Relaxed structures: Ca5P3H

One point defect at a time was put into Ca5P3H: P vacancy; Ca interstitial; Ar interstitial. The perfect cell has 36 atoms. Its lattice was held, and the atoms relaxed.

Ca5P3H (P63/mcm), relaxed in r2SCAN+rVV10:
{"group": "P6_3/mcm", "cell": {"a": 8.228, "c": 6.506}, "sites": [["Ca", "4d", "1/3", "2/3", 0], ["Ca", "6g", 0, 0.2491, 0.25], ["H", "2b", 0, 0, 0], ["P", "6g", 0, 0.3905, 0.75]]}

A neutral P vacancy in Ca5P3H (P63/mcm), 36-atom cell, relaxed in r2SCAN:
{"group": "Amm2", "cell": {"a": 13.11, "b": 14.28, "c": 8.245}, "sites": [["Ca", "2a", 0, 0, 0.7512], ["Ca", "2b", 0.5, 0, 0.7442], ["Ca", "4c", 0.2395, 0, 0.2499], ["Ca", "4d", 0, 0.1262, 0.1244], ["Ca", "4e", 0.5, 0.1233, 0.1255], ["Ca", "8f", 0.125, 0.1672, 0.5006], ["Ca", "8f", 0.2507, 0.124, 0.8745], ["Ca", "8f", 0.3728, 0.1731, 0.5007], ["H", "4c", 0.1262, 0, 0.9978], ["H", "4c", 0.3791, 0, 0.0067], ["P", "2a", 0, 0, 0.3898], ["P", "4c", 0.2593, 0, 0.605], ["P", "4d", 0, 0.1946, 0.8041], ["P", "4e", 0.5, 0.195, 0.8056], ["P", "8f", 0.2491, 0.1947, 0.1956]]}

A neutral P vacancy in Ca5P3H (P63/mcm), 36-atom cell, relaxed in PBEsol:
{"group": "Amm2", "cell": {"a": 12.862, "b": 14.165, "c": 8.178}, "sites": [["Ca", "2a", 0, 0, 0.7475], ["Ca", "2b", 0.5, 0, 0.7508], ["Ca", "4c", 0.2605, 0, 0.2494], ["Ca", "4d", 0, 0.1236, 0.1255], ["Ca", "4e", 0.5, 0.1258, 0.1237], ["Ca", "8f", 0.1273, 0.1727, 0.5012], ["Ca", "8f", 0.2497, 0.1238, 0.8749], ["Ca", "8f", 0.3751, 0.1671, 0.5003], ["H", "4c", 0.1215, 0, 0.0051], ["H", "4c", 0.3744, 0, 0.9979], ["P", "2b", 0.5, 0, 0.3897], ["P", "4c", 0.2414, 0, 0.6048], ["P", "4d", 0, 0.1951, 0.8056], ["P", "4e", 0.5, 0.195, 0.8037], ["P", "8f", 0.2505, 0.1949, 0.196]]}

A neutral P vacancy in Ca5P3H (P63/mcm), 36-atom cell, relaxed in r2SCAN+rVV10:
{"group": "Amm2", "cell": {"a": 13.012, "b": 14.251, "c": 8.228}, "sites": [["Ca", "2a", 0, 0, 0.7512], ["Ca", "2b", 0.5, 0, 0.7439], ["Ca", "4c", 0.2395, 0, 0.2496], ["Ca", "4d", 0, 0.1261, 0.1242], ["Ca", "4e", 0.5, 0.1232, 0.1259], ["Ca", "8f", 0.125, 0.1671, 0.5006], ["Ca", "8f", 0.2507, 0.1239, 0.8746], ["Ca", "8f", 0.3728, 0.173, 0.5007], ["H", "4c", 0.1259, 0, 0.9978], ["H", "4c", 0.3785, 0, 0.0067], ["P", "2a", 0, 0, 0.3897], ["P", "4c", 0.2592, 0, 0.605], ["P", "4d", 0, 0.1946, 0.8041], ["P", "4e", 0.5, 0.1948, 0.8058], ["P", "8f", 0.2491, 0.1946, 0.1956]]}

A neutral Ca interstitial in Ca5P3H (P63/mcm), 36-atom cell, spin-polarized, relaxed in r2SCAN (doubtful: the result may have an error that comes from the set-up or the analysis):
37
Lattice="8.2446 0 0 -4.1223 7.14 0 0 0 13.1096" pbc="T T T"
H 4.161 6.95 0.853
P 1.587 2.719 1.637
P 0.863 7.062 1.644
Ca 7.204 1.673 1.696
P 5.712 4.259 1.908
Ca 3.018 5.288 2.037
Ca -2.077 7.106 2.04
Ca 4.131 2.277 3.273
Ca -0.025 4.634 3.273
H 4.108 7.036 3.465
Ca 0.984 1.706 4.875
P 6.637 2.655 4.871
P 2.48 4.286 4.87
Ca 5.153 5.227 4.871
P -0.941 7.071 4.872
Ca 2.041 7.077 4.87
H 4.108 7.035 6.276
Ca 4.134 2.275 6.471
Ca -0.027 4.635 6.47
Ca 3.018 5.287 7.702
Ca -2.078 7.106 7.705
P 5.712 4.258 7.835
Ca 7.205 1.673 8.053
P 1.587 2.719 8.099
P 0.862 7.061 8.106
H 4.157 6.945 8.885
Ca 3.997 2.212 9.752
Ca 0.096 4.711 9.752
Ca 5.045 5.414 10.152
Ca 0.984 1.775 11.446
P 6.524 2.852 11.426
P 2.615 4.329 11.427
P -1.045 6.975 11.428
Ca 1.982 7.111 11.416
Ca 5.045 5.412 12.7
Ca 4.007 2.21 13.102
Ca 0.095 4.72 13.102

A neutral Ca interstitial in Ca5P3H (P63/mcm), 36-atom cell, spin-polarized, relaxed in PBEsol (doubtful: the result may have an error that comes from the set-up or the analysis):
37
Lattice="8.178 0 0 -4.089 7.0824 0 0 0 12.8621" pbc="T T T"
H 4.117 6.915 0.777
P 1.575 2.701 1.604
P 0.852 7.006 1.61
Ca 7.144 1.664 1.666
P 5.668 4.221 1.899
Ca 2.993 5.248 1.972
Ca -2.062 7.051 1.975
Ca 4.086 2.259 3.213
Ca -0.019 4.608 3.212
H 4.069 6.991 3.378
Ca 0.974 1.696 4.782
P 6.579 2.641 4.779
P 2.458 4.251 4.779
Ca 5.107 5.192 4.779
P -0.932 7.015 4.78
Ca 2.023 7.024 4.778
H 4.068 6.989 6.179
Ca 4.088 2.257 6.347
Ca -0.021 4.609 6.347
Ca 2.992 5.247 7.583
Ca -2.063 7.05 7.586
P 5.667 4.22 7.661
Ca 7.144 1.664 7.897
P 1.575 2.701 7.949
P 0.851 7.005 7.956
H 4.111 6.908 8.776
Ca 3.97 2.189 9.57
Ca 0.096 4.666 9.57
Ca 5.022 5.338 9.961
Ca 0.975 1.744 11.229
P 6.473 2.826 11.211
P 2.598 4.285 11.212
P -1.032 6.911 11.212
Ca 1.981 7.046 11.2
Ca 5.024 5.336 12.459
Ca 3.98 2.187 12.853
Ca 0.096 4.674 12.853

A neutral Ca interstitial in Ca5P3H (P63/mcm), 36-atom cell, spin-polarized, relaxed in r2SCAN+rVV10 (doubtful: the result may have an error that comes from the set-up or the analysis):
37
Lattice="8.2281 0 0 -4.114 7.1257 0 0 0 13.0125" pbc="T T T"
H 4.148 6.944 0.829
P 1.584 2.713 1.622
P 0.862 7.047 1.627
Ca 7.189 1.671 1.684
P 5.701 4.249 1.899
Ca 3.011 5.277 2.011
Ca -2.072 7.092 2.013
Ca 4.12 2.271 3.249
Ca -0.023 4.628 3.249
H 4.099 7.024 3.433
Ca 0.983 1.702 4.838
P 6.625 2.649 4.835
P 2.476 4.276 4.835
Ca 5.142 5.217 4.835
P -0.938 7.056 4.836
Ca 2.037 7.062 4.834
H 4.099 7.023 6.236
Ca 4.122 2.27 6.423
Ca -0.024 4.628 6.423
Ca 3.011 5.276 7.657
Ca -2.072 7.092 7.659
P 5.701 4.248 7.773
Ca 7.19 1.67 7.992
P 1.583 2.713 8.043
P 0.861 7.046 8.048
H 4.145 6.94 8.838
Ca 3.995 2.21 9.681
Ca 0.09 4.7 9.681
Ca 5.037 5.4 10.079
P 6.511 2.845 11.342
P 2.609 4.319 11.342
P -1.042 6.961 11.343
Ca 1.982 7.094 11.334
Ca 0.982 1.767 11.357
Ca 5.037 5.398 12.603
Ca 4.002 2.208 13.003
Ca 0.09 4.706 13.003

A neutral Ar interstitial in Ca5P3H (P63/mcm), 36-atom cell, relaxed in r2SCAN:
37
Lattice="8.2446 0 0 -4.1223 7.14 0 0 0 13.1096" pbc="T T T"
Ca 4.033 2.212 0.055
Ca -0.053 4.572 0.055
H 4.052 6.963 0.063
P 5.694 4.256 1.644
P 0.887 7.031 1.644
P 1.548 2.627 1.707
Ca 3.043 5.216 1.702
Ca 7.182 1.683 1.806
Ca -2.086 7.033 1.806
H 4.078 7.009 3.196
Ca 4.058 2.305 3.27
Ca 0.015 4.639 3.27
P 2.536 4.338 4.713
Ca 5.161 5.308 4.736
Ca 2.063 7.096 4.736
P 6.632 2.718 4.791
P -0.914 7.075 4.79
Ca 1.05 1.764 5.062
H 4.097 7.041 6.32
Ca 4.263 2.211 6.508
Ca -0.169 4.77 6.508
Ca 3.042 5.213 7.411
P 1.68 2.856 7.836
P 5.725 4.299 8.124
P 0.908 7.08 8.124
Ca 2.09 0.032 8.398
Ca -0.97 1.799 8.398
H 0.71 1.174 9.714
Ca 4.044 2.429 9.814
Ca 0.129 4.689 9.814
Ar 3.653 6.272 9.844
P 6.57 2.611 11.493
P -0.976 6.968 11.494
P 2.427 4.148 11.749
Ca 0.977 1.637 11.793
Ca 5.185 5.093 11.904
Ca 1.865 7.01 11.903

A neutral Ar interstitial in Ca5P3H (P63/mcm), 36-atom cell, relaxed in PBEsol:
37
Lattice="8.178 0 0 -4.089 7.0824 0 0 0 12.8621" pbc="T T T"
Ca 3.997 2.192 0.058
Ca -0.053 4.529 0.058
H 4.017 6.903 0.103
P 5.649 4.207 1.626
P 0.866 6.968 1.627
Ca 7.121 1.657 1.739
P 1.54 2.614 1.686
Ca 3.022 5.18 1.672
Ca -2.078 6.968 1.738
Ca 4.037 2.283 3.213
Ca 0.006 4.611 3.213
H 4.058 6.974 3.179
P 2.516 4.303 4.635
P 6.575 2.697 4.731
Ca 5.117 5.259 4.674
P -0.905 7.016 4.731
Ca 2.043 7.034 4.675
Ca 1.04 1.747 4.893
H 4.088 7.026 6.326
Ca 4.203 2.213 6.385
Ca -0.138 4.719 6.385
Ca 3.014 5.166 7.36
P 1.668 2.836 7.625
P 5.674 4.252 8
P 0.892 7.012 7.999
Ca 2.055 0.025 8.12
Ca -0.959 1.765 8.122
H 0.771 1.279 9.453
Ca 3.991 2.355 9.628
Ca 0.092 4.608 9.628
Ar 3.689 6.337 9.713
P 6.518 2.568 11.293
P -0.987 6.901 11.294
P 2.403 4.108 11.491
Ca 0.96 1.608 11.566
Ca 5.146 5.019 11.642
Ca 1.821 6.938 11.643

A neutral Ar interstitial in Ca5P3H (P63/mcm), 36-atom cell, relaxed in r2SCAN+rVV10:
37
Lattice="8.2281 0 0 -4.114 7.1257 0 0 0 13.0125" pbc="T T T"
Ca 4.022 2.205 0.054
Ca -0.054 4.558 0.054
H 4.042 6.946 0.077
P 5.682 4.243 1.637
P 0.881 7.014 1.637
P 1.545 2.622 1.701
Ca 3.038 5.206 1.689
Ca 7.165 1.674 1.775
Ca -2.086 7.015 1.775
Ca 4.056 2.299 3.246
Ca 0.01 4.635 3.246
H 4.078 7.008 3.195
P 2.535 4.337 4.68
Ca 5.154 5.295 4.714
Ca 2.056 7.084 4.714
P 6.62 2.713 4.771
P -0.913 7.062 4.771
Ca 1.05 1.764 4.992
H 4.106 7.058 6.354
Ca 4.243 2.219 6.46
Ca -0.152 4.756 6.46
Ca 3.037 5.205 7.394
P 1.681 2.856 7.759
P 5.712 4.288 8.076
P 0.905 7.063 8.076
Ca 2.072 0.031 8.28
Ca -0.962 1.783 8.28
H 0.727 1.205 9.611
Ca 4.029 2.398 9.738
Ca 0.109 4.661 9.738
Ar 3.669 6.3 9.795
P 6.556 2.593 11.416
P -0.985 6.947 11.416
P 2.418 4.134 11.644
Ca 0.97 1.626 11.698
Ca 5.174 5.067 11.795
Ca 1.849 6.987 11.795
